Relaxed structures: Ag2GaSn

Films of Ag2GaSn with (11-20) faces were cut to different thicknesses. Each has the bulk's composition, and bare surfaces. Indices refer to the conventional cell of the ordered crystal (P-6m2). The in-plane lattice was held at the bulk's, and all atoms relaxed.

The (11-20) surface of Ag2GaSn (P-6m2), 4.8 Å film, relaxed in PBE:
12
Lattice="9.0765 0 0 0 5.5883 0 0 0 16.2261" pbc="T T F"
Ga 4.538 2.78 6.507
Sn 0 2.976 6.476
Ag 2.492 4.512 6.721
Ag 6.585 4.512 6.721
Sn 0 0.079 8.113
Ga 4.538 0.251 8.113
Ag 2.333 1.82 8.113
Ag 6.744 1.82 8.113
Ag 2.492 4.512 9.505
Ag 6.585 4.512 9.505
Ga 4.538 2.78 9.719
Sn 0 2.976 9.75

The (11-20) surface of Ag2GaSn (P-6m2), 6.5 Å film, relaxed in PBE:
16
Lattice="9.0765 0 0 0 5.5883 0 0 0 17.8391" pbc="T T F"
Sn 0 3.027 6.425
Ag 2.331 1.625 7.186
Ag 6.746 1.625 7.186
Ag 2.331 4.429 7.187
Ag 6.746 4.429 7.187
Ga 4.538 3.027 7.481
Ga 4.538 0.233 7.659
Sn 0 0.233 8.134
Sn 0 3.027 9.705
Ga 4.538 3.027 10.18
Ga 4.538 0.233 10.358
Ag 2.331 1.634 10.653
Ag 6.746 1.634 10.653
Ag 2.331 4.419 10.653
Ag 6.746 4.419 10.653
Sn 0 0.233 11.414

The (11-20) surface of Ag2GaSn (P-6m2), 8.1 Å film, relaxed in PBE:
20
Lattice="9.0765 0 0 0 5.5883 0 0 0 19.4521" pbc="T T F"
Sn 0 2.767 6.446
Ga 4.538 2.949 6.796
Ag 2.331 4.401 7.033
Ag 6.746 4.401 7.033
Ga 4.538 0.262 7.409
Sn 0 0.056 8.041
Ag 2.356 1.758 8.199
Ag 6.72 1.758 8.199
Ga 4.538 2.601 9.726
Sn 0 2.954 9.726
Ag 3.105 4.95 9.726
Ag 5.972 4.95 9.726
Ag 2.356 1.758 11.253
Ag 6.72 1.758 11.253
Sn 0 0.056 11.411
Ga 4.538 0.262 12.043
Ag 2.331 4.401 12.419
Ag 6.746 4.401 12.419
Ga 4.538 2.949 12.656
Sn 0 2.767 13.006

The (11-20) surface of Ag2GaSn (P-6m2), 9.7 Å film, relaxed in PBE:
24
Lattice="9.0765 0 0 0 5.5883 0 0 0 21.0652" pbc="T T F"
Sn 0 2.921 6.023
Ga 4.538 2.855 6.878
Ag 2.317 4.24 7.203
Ag 6.76 4.24 7.203
Sn 0 0.228 7.344
Ag 2.458 1.543 8.065
Ag 6.619 1.543 8.065
Ga 4.538 5.443 8.228
Sn 0 3.098 9.351
Ga 4.538 3.033 9.793
Ag 2.259 4.987 10.057
Ag 6.817 4.987 10.057
Ag 2.259 2.193 11.008
Ag 6.817 2.193 11.008
Ga 4.538 0.239 11.272
Sn 0 0.304 11.714
Ga 4.538 2.649 12.837
Ag 2.458 4.337 13.001
Ag 6.619 4.337 13.001
Sn 0 3.022 13.721
Ag 2.317 1.446 13.862
Ag 6.76 1.446 13.862
Ga 4.538 0.061 14.187
Sn 0 0.127 15.042
